Relaxed structures: TaW2Mo3

In TaW2Mo3, every W atom was replaced by Ti or Nb. Each began in the structure of TaW2Mo3, and the atoms and the lattice relaxed within its symmetry.

TaW2Mo3 (P4/mmm), relaxed in TPSS (VASP):
{"group": "P4/mmm", "cell": {"a": 3.178, "c": 9.557}, "sites": [["Mo", "1d", 0.5, 0.5, 0.5], ["Mo", "2h", 0.5, 0.5, 0.1712], ["Ta", "1a", 0, 0, 0], ["W", "2g", 0, 0, 0.3343]]}

TaW2Mo3 (P4/mmm), relaxed in MS-B86bl (VASP):
{"group": "P4/mmm", "cell": {"a": 3.168, "c": 9.534}, "sites": [["Mo", "1d", 0.5, 0.5, 0.5], ["Mo", "2h", 0.5, 0.5, 0.1713], ["Ta", "1a", 0, 0, 0], ["W", "2g", 0, 0, 0.3343]]}

TaTi2Mo3 (P4/mmm), relaxed in PBEsol (our DFT code):
{"group": "P4/mmm", "cell": {"a": 3.16, "c": 9.415}, "sites": [["Mo", "1d", 0.5, 0.5, 0.5], ["Mo", "2h", 0.5, 0.5, 0.1694], ["Ta", "1a", 0, 0, 0], ["Ti", "2g", 0, 0, 0.3359]]}

TaTi2Mo3 (P4/mmm), relaxed in TPSS (VASP):
{"group": "P4/mmm", "cell": {"a": 3.183, "c": 9.473}, "sites": [["Mo", "1d", 0.5, 0.5, 0.5], ["Mo", "2h", 0.5, 0.5, 0.1696], ["Ta", "1a", 0, 0, 0], ["Ti", "2g", 0, 0, 0.3357]]}

TaTi2Mo3 (P4/mmm), relaxed in MS-B86bl (VASP):
{"group": "P4/mmm", "cell": {"a": 3.179, "c": 9.508}, "sites": [["Mo", "1d", 0.5, 0.5, 0.5], ["Mo", "2h", 0.5, 0.5, 0.1675], ["Ta", "1a", 0, 0, 0], ["Ti", "2g", 0, 0, 0.3357]]}

TaTi2Mo3 (P4/mmm), relaxed in HSE06 (our DFT code):
{"group": "P4/mmm", "cell": {"a": 3.174, "c": 9.456}, "sites": [["Mo", "1d", 0.5, 0.5, 0.5], ["Mo", "2h", 0.5, 0.5, 0.1694], ["Ta", "1a", 0, 0, 0], ["Ti", "2g", 0, 0, 0.3359]]}

TaNb2Mo3 (P4/mmm), relaxed in TPSS (VASP):
{"group": "P4/mmm", "cell": {"a": 3.215, "c": 9.648}, "sites": [["Mo", "1d", 0.5, 0.5, 0.5], ["Mo", "2h", 0.5, 0.5, 0.167], ["Nb", "2g", 0, 0, 0.3332], ["Ta", "1a", 0, 0, 0]]}

TaNb2Mo3 (P4/mmm), relaxed in MS-B86bl (VASP):
{"group": "P4/mmm", "cell": {"a": 3.21, "c": 9.631}, "sites": [["Mo", "1d", 0.5, 0.5, 0.5], ["Mo", "2h", 0.5, 0.5, 0.1668], ["Nb", "2g", 0, 0, 0.3331], ["Ta", "1a", 0, 0, 0]]}

TaNb2Mo3 (P4/mmm), relaxed in HSE06 (our DFT code):
{"group": "P4/mmm", "cell": {"a": 3.205, "c": 9.612}, "sites": [["Mo", "1d", 0.5, 0.5, 0.5], ["Mo", "2h", 0.5, 0.5, 0.1675], ["Nb", "2g", 0, 0, 0.3333], ["Ta", "1a", 0, 0, 0]]}

TaNb2Mo3 (P4/mmm), held on the lattice of TaW2Mo3, relaxed in r2SCAN (our DFT code):
{"group": "P4/mmm", "cell": {"a": 3.175, "c": 9.552}, "sites": [["Mo", "1d", 0.5, 0.5, 0.5], ["Mo", "2h", 0.5, 0.5, 0.167], ["Nb", "2g", 0, 0, 0.3332], ["Ta", "1a", 0, 0, 0]]}

TaNb2Mo3 (P4/mmm), held on the lattice of TaW2Mo3, relaxed in PBEsol (our DFT code):
{"group": "P4/mmm", "cell": {"a": 3.157, "c": 9.493}, "sites": [["Mo", "1d", 0.5, 0.5, 0.5], ["Mo", "2h", 0.5, 0.5, 0.1672], ["Nb", "2g", 0, 0, 0.3333], ["Ta", "1a", 0, 0, 0]]}

TaNb2Mo3 (P4/mmm), held on the lattice of TaW2Mo3, relaxed in TPSS (VASP):
{"group": "P4/mmm", "cell": {"a": 3.178, "c": 9.557}, "sites": [["Mo", "1d", 0.5, 0.5, 0.5], ["Mo", "2h", 0.5, 0.5, 0.1671], ["Nb", "2g", 0, 0, 0.3333], ["Ta", "1a", 0, 0, 0]]}

TaNb2Mo3 (P4/mmm), held on the lattice of TaW2Mo3, relaxed in MS-B86bl (VASP):
{"group": "P4/mmm", "cell": {"a": 3.168, "c": 9.534}, "sites": [["Mo", "1d", 0.5, 0.5, 0.5], ["Mo", "2h", 0.5, 0.5, 0.1669], ["Nb", "2g", 0, 0, 0.3332], ["Ta", "1a", 0, 0, 0]]}

TaNb2Mo3 (P4/mmm), held on the lattice of TaW2Mo3, relaxed in HSE06 (our DFT code):
{"group": "P4/mmm", "cell": {"a": 3.163, "c": 9.541}, "sites": [["Mo", "1d", 0.5, 0.5, 0.5], ["Mo", "2h", 0.5, 0.5, 0.1676], ["Nb", "2g", 0, 0, 0.3333], ["Ta", "1a", 0, 0, 0]]}
